Relaxed structures: Cd3SnTe4

In Cd3SnTe4, every Te atom was replaced by S or Se. Each began in the structure of Cd3SnTe4, and the atoms and the lattice relaxed within its symmetry.

Cd3SnTe4 (P4/mmm), relaxed in PBE (ABINIT):
{"group": "P4/mmm", "cell": {"a": 4.389, "c": 12.3}, "sites": [["Cd", "1b", 0, 0, 0.5], ["Cd", "2h", 0.5, 0.5, 0.2536], ["Sn", "1a", 0, 0, 0], ["Te", "1c", 0.5, 0.5, 0], ["Te", "1d", 0.5, 0.5, 0.5], ["Te", "2g", 0, 0, 0.2538]]}

Cd3SnS4 (P4/mmm), relaxed in PBEsol (VASP):
{"group": "P4/mmm", "cell": {"a": 3.89, "c": 10.915}, "sites": [["Cd", "1b", 0, 0, 0.5], ["Cd", "2h", 0.5, 0.5, 0.2555], ["S", "1c", 0.5, 0.5, 0], ["S", "1d", 0.5, 0.5, 0.5], ["S", "2g", 0, 0, 0.2557], ["Sn", "1a", 0, 0, 0]]}

Cd3SnSe4 (P4/mmm), relaxed in PBE (ABINIT):
{"group": "P4/mmm", "cell": {"a": 4.123, "c": 11.574}, "sites": [["Cd", "1b", 0, 0, 0.5], ["Cd", "2h", 0.5, 0.5, 0.2555], ["Se", "1c", 0.5, 0.5, 0], ["Se", "1d", 0.5, 0.5, 0.5], ["Se", "2g", 0, 0, 0.2553], ["Sn", "1a", 0, 0, 0]]}
